Relaxed structures: SnGeSi

In SnGeSi, every Ge atom was replaced by C or Pb. Each began in the structure of SnGeSi, and the atoms and the lattice relaxed within its symmetry.

SnGeSi (P-3m1), relaxed in SCAN+rVV10 (VASP):
{"group": "P-3m1", "cell": {"a": 4.133, "c": 10.215}, "sites": [["Ge", "2d", "1/3", "2/3", 0.2341], ["Si", "2d", "1/3", "2/3", 0.4673], ["Sn", "2c", 0, 0, 0.1379]]}

SnGeSi (P-3m1), relaxed in HSEsol+SOC (our DFT code):
{"group": "P-3m1", "cell": {"a": 4.126, "c": 10.163}, "sites": [["Ge", "2d", "1/3", "2/3", 0.2317], ["Si", "2d", "1/3", "2/3", 0.4665], ["Sn", "2c", 0, 0, 0.1372]]}

SnGeSi (P-3m1), relaxed in LDA (SIESTA):
{"group": "P-3m1", "cell": {"a": 4.142, "c": 10.197}, "sites": [["Ge", "2d", "1/3", "2/3", 0.2325], ["Si", "2d", "1/3", "2/3", 0.4675], ["Sn", "2c", 0, 0, 0.1371]]}

SnCSi (P-3m1), relaxed in PBEsol (our DFT code):
{"group": "P-3m1", "cell": {"a": 3.631, "c": 9.057}, "sites": [["C", "2d", "1/3", "2/3", 0.2395], ["Si", "2d", "1/3", "2/3", 0.4483], ["Sn", "2c", 0, 0, 0.158]]}

SnCSi (P-3m1), relaxed in AM05 (VASP):
{"group": "P-3m1", "cell": {"a": 3.639, "c": 9.061}, "sites": [["C", "2d", "1/3", "2/3", 0.2397], ["Si", "2d", "1/3", "2/3", 0.4485], ["Sn", "2c", 0, 0, 0.1583]]}

SnCSi (P-3m1), relaxed in r2SCAN+SOC (our DFT code):
{"group": "P-3m1", "cell": {"a": 3.647, "c": 9.067}, "sites": [["C", "2d", "1/3", "2/3", 0.2401], ["Si", "2d", "1/3", "2/3", 0.4493], ["Sn", "2c", 0, 0, 0.1585]]}

SnCSi (P-3m1), relaxed in HSE06 (our DFT code):
{"group": "P-3m1", "cell": {"a": 3.636, "c": 9.032}, "sites": [["C", "2d", "1/3", "2/3", 0.2392], ["Si", "2d", "1/3", "2/3", 0.4492], ["Sn", "2c", 0, 0, 0.1586]]}

SnCSi (P-3m1), relaxed in HSEsol+SOC (our DFT code):
{"group": "P-3m1", "cell": {"a": 3.613, "c": 8.981}, "sites": [["C", "2d", "1/3", "2/3", 0.2384], ["Si", "2d", "1/3", "2/3", 0.4488], ["Sn", "2c", 0, 0, 0.1579]]}

SnPbSi (P-3m1), unstable to distortion according to a learned potential, relaxed in PBEsol (our DFT code):
{"group": "P-3m1", "cell": {"a": 4.39, "c": 11.214}, "sites": [["Pb", "2d", "1/3", "2/3", 0.2371], ["Si", "2d", "1/3", "2/3", 0.4762], ["Sn", "2c", 0, 0, 0.1246]]}

SnPbSi (P-3m1), unstable to distortion according to a learned potential, relaxed in AM05 (VASP):
{"group": "P-3m1", "cell": {"a": 4.409, "c": 11.247}, "sites": [["Pb", "2d", "1/3", "2/3", 0.2354], ["Si", "2d", "1/3", "2/3", 0.4757], ["Sn", "2c", 0, 0, 0.1245]]}

SnPbSi (P-3m1), unstable to distortion according to a learned potential, relaxed in SCAN+rVV10 (VASP):
{"group": "P-3m1", "cell": {"a": 4.378, "c": 11.108}, "sites": [["Pb", "2d", "1/3", "2/3", 0.235], ["Si", "2d", "1/3", "2/3", 0.4752], ["Sn", "2c", 0, 0, 0.1257]]}

SnPbSi (P-3m1), unstable to distortion according to a learned potential, relaxed in r2SCAN+SOC (our DFT code):
{"group": "P-3m1", "cell": {"a": 4.423, "c": 11.176}, "sites": [["Pb", "2d", "1/3", "2/3", 0.2347], ["Si", "2d", "1/3", "2/3", 0.4748], ["Sn", "2c", 0, 0, 0.1259]]}

SnPbSi (P-3m1), unstable to distortion according to a learned potential, relaxed in HSE06 (our DFT code):
{"group": "P-3m1", "cell": {"a": 4.428, "c": 11.122}, "sites": [["Pb", "2d", "1/3", "2/3", 0.2342], ["Si", "2d", "1/3", "2/3", 0.4752], ["Sn", "2c", 0, 0, 0.1258]]}

SnPbSi (P-3m1), unstable to distortion according to a learned potential, relaxed in HSEsol+SOC (our DFT code):
{"group": "P-3m1", "cell": {"a": 4.377, "c": 11.005}, "sites": [["Pb", "2d", "1/3", "2/3", 0.2346], ["Si", "2d", "1/3", "2/3", 0.4754], ["Sn", "2c", 0, 0, 0.1264]]}

SnPbSi (P-3m1), unstable to distortion according to a learned potential, relaxed in LDA (SIESTA):
{"group": "P-3m1", "cell": {"a": 4.382, "c": 11.136}, "sites": [["Pb", "2d", "1/3", "2/3", 0.2364], ["Si", "2d", "1/3", "2/3", 0.4766], ["Sn", "2c", 0, 0, 0.125]]}

SnPbSi (P-3m1), held on the lattice of SnGeSi, relaxed in r2SCAN (our DFT code):
{"group": "P-3m1", "cell": {"a": 4.162, "c": 10.254}, "sites": [["Pb", "2d", "1/3", "2/3", 0.2421], ["Si", "2d", "1/3", "2/3", 0.4876], ["Sn", "2c", 0, 0, 0.1269]]}

SnPbSi (P-3m1), held on the lattice of SnGeSi, relaxed in PBEsol (our DFT code):
{"group": "P-3m1", "cell": {"a": 4.151, "c": 10.229}, "sites": [["Pb", "2d", "1/3", "2/3", 0.2509], ["Si", "2d", "1/3", "2/3", 0.5012], ["Sn", "2c", 0, 0, 0.1277]]}

SnPbSi (P-3m1), held on the lattice of SnGeSi, relaxed in AM05 (VASP):
{"group": "P-3m1", "cell": {"a": 4.164, "c": 10.265}, "sites": [["Pb", "2d", "1/3", "2/3", 0.2483], ["Si", "2d", "1/3", "2/3", 0.4989], ["Sn", "2c", 0, 0, 0.1275]]}

SnPbSi (P-3m1), held on the lattice of SnGeSi, relaxed in r2SCAN+SOC (our DFT code):
{"group": "P-3m1", "cell": {"a": 4.161, "c": 10.252}, "sites": [["Pb", "2d", "1/3", "2/3", 0.242], ["Si", "2d", "1/3", "2/3", 0.4871], ["Sn", "2c", 0, 0, 0.1272]]}

SnPbSi (P-3m1), held on the lattice of SnGeSi, relaxed in HSE06 (our DFT code):
{"group": "P-3m1", "cell": {"a": 4.159, "c": 10.249}, "sites": [["Pb", "2d", "1/3", "2/3", 0.2411], ["Si", "2d", "1/3", "2/3", 0.486], ["Sn", "2c", 0, 0, 0.1269]]}

SnPbSi (P-3m1), held on the lattice of SnGeSi, relaxed in HSEsol+SOC (our DFT code):
{"group": "P-3m1", "cell": {"a": 4.126, "c": 10.163}, "sites": [["Pb", "2d", "1/3", "2/3", 0.2414], ["Si", "2d", "1/3", "2/3", 0.4866], ["Sn", "2c", 0, 0, 0.1274]]}
